Relaxed structures: Pb3C2Ge

In Pb3C2Ge, a fraction x of the Ge atoms was replaced by Sn. Every composition used one cell of 12 atoms with 2 of these sites, and the atoms and the lattice relaxed.

Pb6C4SnGe (C2), relaxed in PBEsol (SIESTA):
{"group": "C2", "cell": {"a": 5.852, "b": 16.884, "c": 5.771, "beta": 90.19}, "sites": [["C", "2a", 0, 0.2576, 0], ["C", "2a", 0, 0.5873, 0], ["C", "2b", 0, 0.4115, 0.5], ["C", "2b", 0, 0.7461, 0.5], ["Ge", "2a", 0, 0.9102, 0], ["Pb", "4c", 0.1892, 0.4968, 0.7585], ["Pb", "4c", 0.226, 0.6786, 0.2075], ["Pb", "4c", 0.2331, 0.325, 0.2884], ["Sn", "2b", 0, 0.0866, 0.5]]}

Pb3C2Sn (C2221), relaxed in PBEsol (SIESTA):
{"group": "C222_1", "cell": {"a": 5.973, "b": 16.921, "c": 5.843}, "sites": [["C", "4b", 0, 0.2564, 0.25], ["C", "4b", 0, 0.411, 0.75], ["Pb", "4a", 0.177, 0.5, 0], ["Pb", "8c", 0.2262, 0.3213, 0.5462], ["Sn", "4b", 0, 0.0881, 0.75]]}
